Relaxed structures: Cu2InAlS2Se2

In Cu2InAlS2Se2, every Cu atom was replaced by Li, Ag or Au. Each began in the structure of Cu2InAlS2Se2, and the atoms and the lattice relaxed within its symmetry.

Li2InAlS2Se2 (C2), relaxed in HSE06:
{"group": "C2", "cell": {"a": 8.166, "b": 10.967, "c": 5.725, "beta": 134.37}, "sites": [["Al", "2b", 0, 0.2706, 0.5], ["In", "2a", 0, 0.5146, 0], ["Li", "2a", 0, 0.0015, 0], ["Li", "2b", 0, 0.7772, 0.5], ["S", "4c", 0.2303, 0.3839, 0.4967], ["Se", "4c", 0.232, 0.1476, 0.9825]]}

Li2InAlS2Se2 (C2), relaxed in PBEsol:
{"group": "C2", "cell": {"a": 8.124, "b": 10.902, "c": 5.681, "beta": 134.23}, "sites": [["Al", "2b", 0, 0.27, 0.5], ["In", "2a", 0, 0.5155, 0], ["Li", "2a", 0, 0.9999, 0], ["Li", "2b", 0, 0.7788, 0.5], ["S", "4c", 0.2326, 0.3837, 0.4984], ["Se", "4c", 0.2319, 0.1477, 0.9876]]}

Ag2InAlS2Se2 (C2), relaxed in PBEsol:
{"group": "C2", "cell": {"a": 8.234, "b": 11.171, "c": 5.773, "beta": 134.14}, "sites": [["Ag", "2a", 0, 0.9959, 0], ["Ag", "2b", 0, 0.7798, 0.5], ["Al", "2b", 0, 0.2705, 0.5], ["In", "2a", 0, 0.5162, 0], ["S", "4c", 0.2217, 0.3841, 0.4853], ["Se", "4c", 0.2316, 0.1482, 0.9758]]}

Ag2InAlS2Se2 (C2), relaxed in r2SCAN:
{"group": "C2", "cell": {"a": 8.377, "b": 11.11, "c": 5.851, "beta": 134.0}, "sites": [["Ag", "2a", 0, 0.9951, 0], ["Ag", "2b", 0, 0.7806, 0.5], ["Al", "2b", 0, 0.2705, 0.5], ["In", "2a", 0, 0.5163, 0], ["S", "4c", 0.214, 0.3839, 0.4785], ["Se", "4c", 0.2317, 0.1482, 0.9687]]}

Au2InAlS2Se2 (C2), relaxed in PBEsol:
{"group": "C2", "cell": {"a": 8.104, "b": 11.562, "c": 5.637, "beta": 133.92}, "sites": [["Al", "2b", 0, 0.3033, 0.5], ["Au", "2a", 0, 0.9443, 0], ["Au", "2b", 0, 0.7184, 0.5], ["In", "2a", 0, 0.5528, 0], ["S", "4c", 0.2182, 0.3975, 0.449], ["Se", "4c", 0.1877, 0.1565, 0.9311]]}

Au2InAlS2Se2 (C2), relaxed in r2SCAN:
{"group": "C2", "cell": {"a": 8.162, "b": 11.729, "c": 5.686, "beta": 132.87}, "sites": [["Al", "2b", 0, 0.6941, 0.5], ["Au", "2a", 0, 0.0626, 0], ["Au", "2b", 0, 0.2917, 0.5], ["In", "2a", 0, 0.4448, 0], ["S", "4c", 0.206, 0.5989, 0.9671], ["Se", "4c", 0.1928, 0.841, 0.4612]]}
